Monoclinic SiGe5C4 from first principles

This crystal was modelled from Si3C2 (Cm; itself made from Si by substitution) by replacing 83.3% of the Si by Ge in an ordered pattern.

Method
Structure relaxed by PBE in the program GPAW. Relaxed separately: the machine-learned potential PET-OMAD-S.

Computing times, on virtual CPUs of a shared server
Method | k-points | One run
PBE (GPAW) | 10×7×10 | 2.9 min on 8 CPUs
r2SCAN (VASP) | 10×7×10 | not given
PET-OMAD-S | n/a | under 1 s on 1 CPU
One run is the wall time to compute the 10-atom cell from scratch, at fixed geometry with those k-points, plus any analysis of its bands, orbitals and charges, which differs between methods.

A machine-learned potential finds that this structure, once disturbed, distorts and gains at least 159 meV per atom. The density of states is a broadened average over interpolated bands, and can be 20% or more from the value at the Fermi level itself. The formation energy's elemental references include diamond-cubic C.

Structure
The crystal is monoclinic (Cm). Its primitive cell in POSCAR format:
SiGe5C4
1.0
-3.0641 0 0
0 4.841 0.0302
1.5321 2.3246 -9.3239
C Ge Si
4 5 1
Direct
0.5259 0.7627 0.0518
0.2949 0.9903 0.5897
0.0906 0.1038 0.1812
0.5828 0.9284 0.1656
0.023 0.5061 0.046
0.4077 0.9969 0.8154
0.797 0.7362 0.5939
0.6796 0.621 0.3592
0.19 0.2085 0.38
0.9086 0.3962 0.8172

Properties
Property | PBE | PET-OMAD-S
Formation energy (eV/atom) | 0.767 | 0.744
Volume per atom (Å³) | 13.85 | 13.44
Bulk modulus (GPa) | n/a | 119
Density of states within 0.4 eV of E_F (states/eV per atom) | 0.20 | n/a

It has no band gap in PBE, and the states at the Fermi level are mainly C p, Ge p and Ge s.

Stability
At 0 K, PET-OMAD-S finds it unstable, with imaginary vibration in a supercell of 80 atoms (down to 103i cm⁻¹). In PBE it is unstable against its elements.